Relaxed structures: Ga2AlPAs2

Biaxial strain was applied to Ga2AlPAs2 in the (0001) plane. Positive strain is tensile. Indices refer to the conventional cell of the ordered crystal (P3m1). The atoms and the rest of the lattice relaxed, so that the only stress is the imposed one.

Ga2AlPAs2 (P3m1), -1% biaxial strain in the (0001) plane, relaxed in PBE:
{"group": "P3m1", "cell": {"a": 3.965, "c": 9.844}, "sites": [["Al", "1a", 0, 0, 0.0069], ["As", "1b", "1/3", "2/3", 0.9196], ["As", "1c", "2/3", "1/3", 0.5795], ["Ga", "1b", "1/3", "2/3", 0.6676], ["Ga", "1c", "2/3", "1/3", 0.3274], ["P", "1a", 0, 0, 0.2491]]}

Ga2AlPAs2 (P3m1), -0.5% biaxial strain in the (0001) plane, relaxed in PBE:
{"group": "P3m1", "cell": {"a": 3.985, "c": 9.821}, "sites": [["Al", "1a", 0, 0, 0.0065], ["As", "1b", "1/3", "2/3", 0.92], ["As", "1c", "2/3", "1/3", 0.5798], ["Ga", "1b", "1/3", "2/3", 0.6673], ["Ga", "1c", "2/3", "1/3", 0.3271], ["P", "1a", 0, 0, 0.2493]]}

Ga2AlPAs2 (P3m1), +0.5% biaxial strain in the (0001) plane, relaxed in PBE:
{"group": "P3m1", "cell": {"a": 4.025, "c": 9.778}, "sites": [["Al", "1a", 0, 0, 0.0058], ["As", "1b", "1/3", "2/3", 0.9209], ["As", "1c", "2/3", "1/3", 0.5805], ["Ga", "1b", "1/3", "2/3", 0.6667], ["Ga", "1c", "2/3", "1/3", 0.3265], ["P", "1a", 0, 0, 0.2497]]}

Ga2AlPAs2 (P3m1), +1% biaxial strain in the (0001) plane, relaxed in PBE:
{"group": "P3m1", "cell": {"a": 4.045, "c": 9.758}, "sites": [["Al", "1a", 0, 0, 0.0055], ["As", "1b", "1/3", "2/3", 0.9213], ["As", "1c", "2/3", "1/3", 0.5808], ["Ga", "1b", "1/3", "2/3", 0.6664], ["Ga", "1c", "2/3", "1/3", 0.3262], ["P", "1a", 0, 0, 0.2499]]}

Ga2AlPAs2 (P3m1), +1% biaxial strain in the (0001) plane, other dimensions held, relaxed in PBE:
{"group": "P3m1", "cell": {"a": 4.045, "c": 9.8}, "sites": [["Al", "1a", 0, 0, 0.0057], ["As", "1b", "1/3", "2/3", 0.9211], ["As", "1c", "2/3", "1/3", 0.5807], ["Ga", "1b", "1/3", "2/3", 0.6666], ["Ga", "1c", "2/3", "1/3", 0.3264], ["P", "1a", 0, 0, 0.2496]]}
